Relaxed structures: TiAu

In TiAu, every Ti atom was replaced by Zr or Hf. Each began in the structure of TiAu, and the atoms and the lattice relaxed within its symmetry.

TiAu (P4/mmm), relaxed in r2SCAN (our DFT code):
{"group": "P4/mmm", "cell": {"a": 2.864, "c": 4.054}, "sites": [["Au", "1d", 0.5, 0.5, 0.5], ["Ti", "1a", 0, 0, 0]]}

TiAu (P4/mmm), relaxed in PBEsol (our DFT code):
{"group": "P4/mmm", "cell": {"a": 2.83, "c": 4.044}, "sites": [["Au", "1d", 0.5, 0.5, 0.5], ["Ti", "1a", 0, 0, 0]]}

TiAu (P4/mmm), relaxed in N12 (VASP):
{"group": "P4/mmm", "cell": {"a": 2.838, "c": 4.066}, "sites": [["Au", "1d", 0.5, 0.5, 0.5], ["Ti", "1a", 0, 0, 0]]}

TiAu (P4/mmm), relaxed in PBEsol+SOC (VASP):
{"group": "P4/mmm", "cell": {"a": 2.826, "c": 4.033}, "sites": [["Au", "1d", 0.5, 0.5, 0.5], ["Ti", "1a", 0, 0, 0]]}

TiAu (P4/mmm), relaxed in SCAN (VASP) (doubtful: it relaxed to a cell whose proportions differ from the given one's by over 8%):
{"group": "P4/mmm", "cell": {"a": 2.93, "c": 3.811}, "sites": [["Au", "1d", 0.5, 0.5, 0.5], ["Ti", "1a", 0, 0, 0]]}

TiAu (P4/mmm), relaxed in AM05 (SIESTA):
{"group": "P4/mmm", "cell": {"a": 2.835, "c": 4.026}, "sites": [["Au", "1d", 0.5, 0.5, 0.5], ["Ti", "1a", 0, 0, 0]]}

ZrAu (P4/mmm), relaxed in N12 (VASP):
{"group": "P4/mmm", "cell": {"a": 3.099, "c": 4.007}, "sites": [["Au", "1d", 0.5, 0.5, 0.5], ["Zr", "1a", 0, 0, 0]]}

ZrAu (P4/mmm), relaxed in PBEsol+SOC (VASP):
{"group": "P4/mmm", "cell": {"a": 3.072, "c": 4.0}, "sites": [["Au", "1d", 0.5, 0.5, 0.5], ["Zr", "1a", 0, 0, 0]]}

HfAu (P4/mmm), relaxed in r2SCAN (our DFT code):
{"group": "P4/mmm", "cell": {"a": 3.116, "c": 3.936}, "sites": [["Au", "1d", 0.5, 0.5, 0.5], ["Hf", "1a", 0, 0, 0]]}

HfAu (P4/mmm), relaxed in PBEsol (our DFT code):
{"group": "P4/mmm", "cell": {"a": 3.088, "c": 3.918}, "sites": [["Au", "1d", 0.5, 0.5, 0.5], ["Hf", "1a", 0, 0, 0]]}

HfAu (P4/mmm), relaxed in N12 (VASP):
{"group": "P4/mmm", "cell": {"a": 3.09, "c": 3.924}, "sites": [["Au", "1d", 0.5, 0.5, 0.5], ["Hf", "1a", 0, 0, 0]]}

HfAu (P4/mmm), relaxed in PBEsol+SOC (VASP):
{"group": "P4/mmm", "cell": {"a": 3.08, "c": 3.895}, "sites": [["Au", "1d", 0.5, 0.5, 0.5], ["Hf", "1a", 0, 0, 0]]}

HfAu (P4/mmm), relaxed in SCAN (VASP):
{"group": "P4/mmm", "cell": {"a": 3.09, "c": 3.854}, "sites": [["Au", "1d", 0.5, 0.5, 0.5], ["Hf", "1a", 0, 0, 0]]}

HfAu (P4/mmm), relaxed in AM05 (SIESTA):
{"group": "P4/mmm", "cell": {"a": 3.074, "c": 3.919}, "sites": [["Au", "1d", 0.5, 0.5, 0.5], ["Hf", "1a", 0, 0, 0]]}

ZrAu (P4/mmm), held on the lattice of TiAu, relaxed in r2SCAN (our DFT code):
{"group": "P4/mmm", "cell": {"a": 2.864, "c": 4.054}, "sites": [["Au", "1d", 0.5, 0.5, 0.5], ["Zr", "1a", 0, 0, 0]]}

ZrAu (P4/mmm), held on the lattice of TiAu, relaxed in PBEsol (our DFT code):
{"group": "P4/mmm", "cell": {"a": 2.83, "c": 4.044}, "sites": [["Au", "1d", 0.5, 0.5, 0.5], ["Zr", "1a", 0, 0, 0]]}

ZrAu (P4/mmm), held on the lattice of TiAu, relaxed in N12 (VASP):
{"group": "P4/mmm", "cell": {"a": 2.838, "c": 4.066}, "sites": [["Au", "1d", 0.5, 0.5, 0.5], ["Zr", "1a", 0, 0, 0]]}

ZrAu (P4/mmm), held on the lattice of TiAu, relaxed in PBEsol+SOC (VASP):
{"group": "P4/mmm", "cell": {"a": 2.826, "c": 4.033}, "sites": [["Au", "1d", 0.5, 0.5, 0.5], ["Zr", "1a", 0, 0, 0]]}
